Computed properties of Mg2TlAlI8 (Cmmm)

Mg2TlAlI8 was modelled from Mg2TlInI8 (Cmmm; itself made from CaPbI4 by substitution) by replacing In by Al.

Structure relaxed by PBEsol in the program VASP. Also run on that structure: the hybrid HSE06@PBE (GPAW). Relaxed separately: the machine-learned potential SevenNet-0.

Computing times, on virtual CPUs of a shared server
Method | k-points | One run
PBEsol (VASP) | 4×4×3 | not given
HSE06@PBE (GPAW) | 2×2×2 | 2.4 min on 4 CPUs
SevenNet-0 | n/a | under 1 s on 1 CPU
One run is the wall time to compute the 12-atom cell from scratch, at fixed geometry with those k-points, plus any analysis of its bands, orbitals and charges, which differs between methods.

A machine-learned potential finds that this structure, once disturbed, distorts and gains at least 114 meV per atom. Spin-orbit coupling is left out of the properties listed below, though the crystal holds I and Tl. The formation energy's elemental references include the I2 molecule. In PBEsol, the valence edge lies off the points of symmetry and was only roughly located, which at times puts the hole mass 10% or more off.

The crystal is orthorhombic, Cmmm (No. 65), with a = 9.689 Å, b = 10.093 Å, c = 9.000 Å. Its sites are Mg 4l (0, 1/2, 0.255); Al 2d (0, 0, 1/2); I 8o (0.197, 0, 0.287), 4i (0, 0.3213, 0), 4j (0, 0.2954, 1/2); Tl 2a (0, 0, 0). Mg has 6 I at 2.92 to 3.02 Å; Al has 6 I at 2.71 to 2.98 Å; Tl has 6 I at 3.21 to 3.24 Å.

Property | Method and value
Band gap (eV) | PBEsol gives 0.39, HSE06@PBE gives 0.99
Formation energy (eV/atom) | PBEsol gives −0.903, SevenNet-0 gives −0.881
Volume per atom (Å³) | PBEsol gives 36.67, SevenNet-0 gives 39.22
Harmonic-mean electron mass (m_e) | PBEsol gives 0.450
Harmonic-mean hole mass (m_e) | PBEsol gives 0.47

In PBEsol the gap is indirect; the valence edge is mainly I p and Tl s; the conduction edge is mainly I p and Al s.

At 0 K, SevenNet-0 finds it unstable, with imaginary vibration at the zone centre (down to 132i cm⁻¹).